Relaxed structures: LiZrCoGe

One point defect at a time was put into LiZrCoGe: Co-on-Li antisite; Ge-on-Li antisite; Co vacancy. The perfect cell has 32 atoms. Its lattice was held, and the atoms relaxed.

LiZrCoGe (F-43m), relaxed in r2SCAN (our DFT code):
{"group": "F-43m", "cell": {"a": 6.01}, "sites": [["Co", "4b", 0, 0, 0.5], ["Ge", "4c", 0.25, 0.25, 0.25], ["Li", "4a", 0, 0, 0], ["Zr", "4d", 0.25, 0.25, 0.75]]}

LiZrCoGe (F-43m), relaxed in PBEsol (VASP):
{"group": "F-43m", "cell": {"a": 5.976}, "sites": [["Co", "4b", 0, 0, 0.5], ["Ge", "4c", 0.25, 0.25, 0.25], ["Li", "4a", 0, 0, 0], ["Zr", "4d", 0.25, 0.25, 0.75]]}

LiZrCoGe (F-43m), relaxed in LDA (our DFT code):
{"group": "F-43m", "cell": {"a": 5.917}, "sites": [["Co", "4b", 0, 0, 0.5], ["Ge", "4c", 0.25, 0.25, 0.25], ["Li", "4a", 0, 0, 0], ["Zr", "4d", 0.25, 0.25, 0.75]]}

LiZrCoGe (F-43m), relaxed in r2SCAN+rVV10 (our DFT code):
{"group": "F-43m", "cell": {"a": 5.993}, "sites": [["Co", "4b", 0, 0, 0.5], ["Ge", "4c", 0.25, 0.25, 0.25], ["Li", "4a", 0, 0, 0], ["Zr", "4d", 0.25, 0.25, 0.75]]}

A neutral Co-on-Li antisite in LiZrCoGe (F-43m), 32-atom cell, spin-polarized, relaxed in r2SCAN (our DFT code):
{"group": "F-43m", "cell": {"a": 12.02}, "sites": [["Co", "4a", 0, 0, 0], ["Co", "4c", 0.25, 0.25, 0.25], ["Co", "4d", 0.25, 0.25, 0.75], ["Co", "24f", 0, 0, 0.2499], ["Ge", "16e", 0.1243, 0.1243, 0.8757], ["Ge", "16e", 0.125, 0.125, 0.375], ["Li", "4b", 0, 0, 0.5], ["Li", "24g", 0.0005, 0.25, 0.75], ["Zr", "16e", 0.1253, 0.1253, 0.6253], ["Zr", "16e", 0.1256, 0.1256, 0.1256]]}

A neutral Co-on-Li antisite in LiZrCoGe (F-43m), 32-atom cell, spin-polarized, relaxed in PBEsol (VASP):
{"group": "F-43m", "cell": {"a": 11.952}, "sites": [["Co", "4a", 0, 0, 0], ["Co", "4c", 0.25, 0.25, 0.25], ["Co", "4d", 0.25, 0.25, 0.75], ["Co", "24f", 0, 0, 0.25], ["Ge", "16e", 0.1241, 0.1241, 0.8759], ["Ge", "16e", 0.1251, 0.1251, 0.3749], ["Li", "4b", 0, 0, 0.5], ["Li", "24g", 0.0004, 0.25, 0.75], ["Zr", "16e", 0.1253, 0.1253, 0.6253], ["Zr", "16e", 0.1253, 0.1253, 0.1253]]}

A neutral Co-on-Li antisite in LiZrCoGe (F-43m), 32-atom cell, spin-polarized, relaxed in LDA (our DFT code):
{"group": "F-43m", "cell": {"a": 11.835}, "sites": [["Co", "4a", 0, 0, 0], ["Co", "4c", 0.25, 0.25, 0.25], ["Co", "4d", 0.25, 0.25, 0.75], ["Co", "24f", 0, 0, 0.25], ["Ge", "16e", 0.1241, 0.1241, 0.8759], ["Ge", "16e", 0.1251, 0.1251, 0.3749], ["Li", "4b", 0, 0, 0.5], ["Li", "24g", 0.0004, 0.25, 0.75], ["Zr", "16e", 0.1253, 0.1253, 0.6253], ["Zr", "16e", 0.1254, 0.1254, 0.1254]]}

A neutral Co-on-Li antisite in LiZrCoGe (F-43m), 32-atom cell, spin-polarized, relaxed in r2SCAN+rVV10 (our DFT code):
{"group": "F-43m", "cell": {"a": 11.986}, "sites": [["Co", "4a", 0, 0, 0], ["Co", "4c", 0.25, 0.25, 0.25], ["Co", "4d", 0.25, 0.25, 0.75], ["Co", "24f", 0, 0, 0.2499], ["Ge", "16e", 0.1243, 0.1243, 0.8757], ["Ge", "16e", 0.1249, 0.1249, 0.3751], ["Li", "4b", 0, 0, 0.5], ["Li", "24g", 0.0005, 0.25, 0.75], ["Zr", "16e", 0.1253, 0.1253, 0.6253], ["Zr", "16e", 0.1257, 0.1257, 0.1257]]}

A neutral Ge-on-Li antisite in LiZrCoGe (F-43m), 32-atom cell, spin-polarized, relaxed in r2SCAN (our DFT code):
{"group": "F-43m", "cell": {"a": 12.02}, "sites": [["Co", "4c", 0.25, 0.25, 0.25], ["Co", "4d", 0.25, 0.25, 0.75], ["Co", "24f", 0, 0, 0.2515], ["Ge", "4a", 0, 0, 0], ["Ge", "16e", 0.1244, 0.1244, 0.3756], ["Ge", "16e", 0.13, 0.13, 0.87], ["Li", "4b", 0, 0, 0.5], ["Li", "24g", 0.0007, 0.25, 0.75], ["Zr", "16e", 0.1235, 0.1235, 0.6235], ["Zr", "16e", 0.1262, 0.1262, 0.1262]]}

A neutral Ge-on-Li antisite in LiZrCoGe (F-43m), 32-atom cell, spin-polarized, relaxed in PBEsol (VASP) (doubtful):
{"group": "F-43m", "cell": {"a": 11.952}, "sites": [["Co", "4c", 0.25, 0.25, 0.25], ["Co", "4d", 0.25, 0.25, 0.75], ["Co", "24f", 0, 0, 0.2512], ["Ge", "4a", 0, 0, 0], ["Ge", "16e", 0.1243, 0.1243, 0.3757], ["Ge", "16e", 0.1299, 0.1299, 0.8701], ["Li", "4b", 0, 0, 0.5], ["Li", "24g", 0.0009, 0.25, 0.75], ["Zr", "16e", 0.1235, 0.1235, 0.6235], ["Zr", "16e", 0.1265, 0.1265, 0.1265]]}

A neutral Ge-on-Li antisite in LiZrCoGe (F-43m), 32-atom cell, spin-polarized, relaxed in LDA (our DFT code) (doubtful):
{"group": "F-43m", "cell": {"a": 11.835}, "sites": [["Co", "4c", 0.25, 0.25, 0.25], ["Co", "4d", 0.25, 0.25, 0.75], ["Co", "24f", 0, 0, 0.2514], ["Ge", "4a", 0, 0, 0], ["Ge", "16e", 0.1243, 0.1243, 0.3757], ["Ge", "16e", 0.1299, 0.1299, 0.8701], ["Li", "4b", 0, 0, 0.5], ["Li", "24g", 0.001, 0.25, 0.75], ["Zr", "16e", 0.1234, 0.1234, 0.6234], ["Zr", "16e", 0.1265, 0.1265, 0.1265]]}

A neutral Ge-on-Li antisite in LiZrCoGe (F-43m), 32-atom cell, spin-polarized, relaxed in r2SCAN+rVV10 (our DFT code):
{"group": "F-43m", "cell": {"a": 11.986}, "sites": [["Co", "4c", 0.25, 0.25, 0.25], ["Co", "4d", 0.25, 0.25, 0.75], ["Co", "24f", 0, 0, 0.2514], ["Ge", "4a", 0, 0, 0], ["Ge", "16e", 0.1244, 0.1244, 0.3756], ["Ge", "16e", 0.1299, 0.1299, 0.8701], ["Li", "4b", 0, 0, 0.5], ["Li", "24g", 0.0007, 0.25, 0.75], ["Zr", "16e", 0.1236, 0.1236, 0.6236], ["Zr", "16e", 0.1262, 0.1262, 0.1262]]}

A neutral Co vacancy in LiZrCoGe (F-43m), 32-atom cell, spin-polarized, relaxed in r2SCAN (our DFT code):
{"group": "F-43m", "cell": {"a": 12.02}, "sites": [["Co", "4c", 0.25, 0.25, 0.25], ["Co", "24f", 0, 0, 0.2523], ["Ge", "16e", 0.1237, 0.1237, 0.3763], ["Ge", "16e", 0.1242, 0.1242, 0.8758], ["Li", "4a", 0, 0, 0], ["Li", "4b", 0, 0, 0.5], ["Li", "24g", 0.0068, 0.25, 0.25], ["Zr", "16e", 0.1245, 0.1245, 0.1245], ["Zr", "16e", 0.1317, 0.1317, 0.6317]]}

A neutral Co vacancy in LiZrCoGe (F-43m), 32-atom cell, spin-polarized, relaxed in PBEsol (VASP):
{"group": "F-43m", "cell": {"a": 11.952}, "sites": [["Co", "4c", 0.25, 0.25, 0.25], ["Co", "24f", 0, 0, 0.2521], ["Ge", "16e", 0.1236, 0.1236, 0.3764], ["Ge", "16e", 0.1243, 0.1243, 0.8757], ["Li", "4a", 0, 0, 0], ["Li", "4b", 0, 0, 0.5], ["Li", "24g", 0.007, 0.25, 0.25], ["Zr", "16e", 0.1244, 0.1244, 0.1244], ["Zr", "16e", 0.1319, 0.1319, 0.6319]]}

A neutral Co vacancy in LiZrCoGe (F-43m), 32-atom cell, spin-polarized, relaxed in LDA (our DFT code) (doubtful):
{"group": "F-43m", "cell": {"a": 11.835}, "sites": [["Co", "4c", 0.25, 0.25, 0.25], ["Co", "24f", 0, 0, 0.2521], ["Ge", "16e", 0.1236, 0.1236, 0.3764], ["Ge", "16e", 0.1244, 0.1244, 0.8756], ["Li", "4a", 0, 0, 0], ["Li", "4b", 0, 0, 0.5], ["Li", "24g", 0.007, 0.25, 0.25], ["Zr", "16e", 0.1245, 0.1245, 0.1245], ["Zr", "16e", 0.1319, 0.1319, 0.6319]]}

A neutral Co vacancy in LiZrCoGe (F-43m), 32-atom cell, spin-polarized, relaxed in r2SCAN+rVV10 (our DFT code):
{"group": "F-43m", "cell": {"a": 11.986}, "sites": [["Co", "4c", 0.25, 0.25, 0.25], ["Co", "24f", 0, 0, 0.2522], ["Ge", "16e", 0.1236, 0.1236, 0.3764], ["Ge", "16e", 0.1242, 0.1242, 0.8758], ["Li", "4a", 0, 0, 0], ["Li", "4b", 0, 0, 0.5], ["Li", "24g", 0.0069, 0.25, 0.25], ["Zr", "16e", 0.1245, 0.1245, 0.1245], ["Zr", "16e", 0.1318, 0.1318, 0.6318]]}
